Relaxed structures: TiS

Films of TiS with (11-20) faces were cut to different thicknesses. Each has the bulk's composition, and bare surfaces. The in-plane lattice was held at the bulk's, and all atoms relaxed.

TiS (P-6m2), relaxed in LDA (VASP):
{"group": "P-6m2", "cell": {"a": 3.199, "c": 3.164}, "sites": [["S", "1b", 0, 0, 0.5], ["Ti", "1e", "2/3", "1/3", 0]]}

The (11-20) surface of TiS (P-6m2), 6.4 Å film, relaxed in LDA (VASP):
8
Lattice="3.1638 0 0 0 5.5411 0 0 0 17.7958" pbc="T T F"
S 1.582 2.765 6.338
Ti 0 4.453 6.838
S 1.582 0.083 8.122
Ti 0 1.934 8.061
S 1.582 2.854 9.674
Ti 0 4.705 9.735
Ti 0 1.682 10.958
S 1.582 5.536 11.458

The (11-20) surface of TiS (P-6m2), 8.0 Å film, relaxed in LDA (VASP):
10
Lattice="3.1638 0 0 0 5.5411 0 0 0 19.3944" pbc="T T F"
S 1.582 2.734 6.362
Ti 0 4.434 6.811
S 1.582 0.082 8.104
Ti 0 1.939 8.089
S 1.582 2.816 9.697
Ti 0 4.664 9.697
S 1.582 0.082 11.291
Ti 0 1.939 11.306
Ti 0 4.434 12.584
S 1.582 2.734 13.032

The (11-20) surface of TiS (P-6m2), 9.6 Å film, relaxed in LDA (VASP):
12
Lattice="3.1638 0 0 0 5.5411 0 0 0 20.993" pbc="T T F"
S 1.582 2.727 6.357
Ti 0 4.434 6.78
S 1.582 0.067 8.099
Ti 0 1.929 8.073
S 1.582 2.809 9.699
Ti 0 4.658 9.699
S 1.582 0.038 11.294
Ti 0 1.887 11.294
S 1.582 2.838 12.894
Ti 0 4.699 12.92
Ti 0 1.663 14.213
S 1.582 5.497 14.636

The (11-20) surface of TiS (P-6m2), 11.2 Å film, relaxed in LDA (VASP):
14
Lattice="3.1638 0 0 0 5.5411 0 0 0 22.5916" pbc="T T F"
S 1.582 2.724 6.363
Ti 0 4.437 6.761
S 1.582 0.055 8.094
Ti 0 1.917 8.072
S 1.582 2.803 9.699
Ti 0 4.653 9.689
S 1.582 0.034 11.296
Ti 0 1.883 11.296
S 1.582 2.803 12.892
Ti 0 4.653 12.903
S 1.582 0.055 14.498
Ti 0 1.917 14.52
Ti 0 4.437 15.831
S 1.582 2.724 16.229
